Monoclinic Sc4InAl3N8 from first principles

The starting structure is that of ScN (Fm-3m), with 3/8 of the Sc replaced by Al and 1/8 of the Sc replaced by In in one ordered arrangement.

Structure relaxed by PBEsol in a DFT program. Also run on that structure: the hybrid r2SCAN0. Relaxed separately: the machine-learned potential PET-OMAD-S.

Computing times, on virtual CPUs of a shared Intel Xeon (Granite Rapids) server
Method | k-points | One run
PBEsol | 5×8×3 | 63 s on 1 CPU
r2SCAN | 5×8×3 | 59 s on 1 CPU
r2SCAN0 | 3×5×2 | 3.3 min on 2 CPUs
PET-OMAD-S | n/a | under 1 s on 1 CPU
One run is the wall time to compute the 16-atom cell from scratch, at fixed geometry with those k-points, plus any analysis of its bands, orbitals and charges, which differs between methods.

The crystal is monoclinic, P2/m (No. 10), with a = 5.360 Å, b = 3.070 Å, c = 10.230 Å, β = 99.8°. Its sites are N 2m (0.368, 0, 0.1212), 2n (0.876, 1/2, 0.1226), 2n (0.640, 1/2, 0.3574), 2m (0.111, 0, 0.3691); Al 1a (0, 0, 0), 2m (0.245, 0, 0.7543); Sc 1e (1/2, 1/2, 0), 2n (0.248, 1/2, 0.2449), 1f (0, 1/2, 1/2); In 1g (1/2, 0, 1/2). Sc has 6 N at 2.16 to 2.22 Å; Al has 6 N at 2.07 to 2.24 Å; In has 6 N at 2.28 to 2.33 Å.

Property | Method and value
Band gap (eV) | PBEsol gives 0.74, r2SCAN0 gives 2.96
Formation energy (eV/atom) | PBEsol gives −1.374, PET-OMAD-S gives −1.400
Volume per atom (Å³) | PBEsol gives 10.37, PET-OMAD-S gives 10.37
Bulk modulus (GPa) | PBEsol gives 214, PET-OMAD-S gives 199
Harmonic-mean electron mass (m_e) | PBEsol gives 0.251
Harmonic-mean hole mass (m_e) | PBEsol gives 0.33

In PBEsol the gap is direct; the valence edge is mainly N p; the conduction edge is mainly Sc d.

At 0 K, PBEsol finds no imaginary vibration at the zone centre.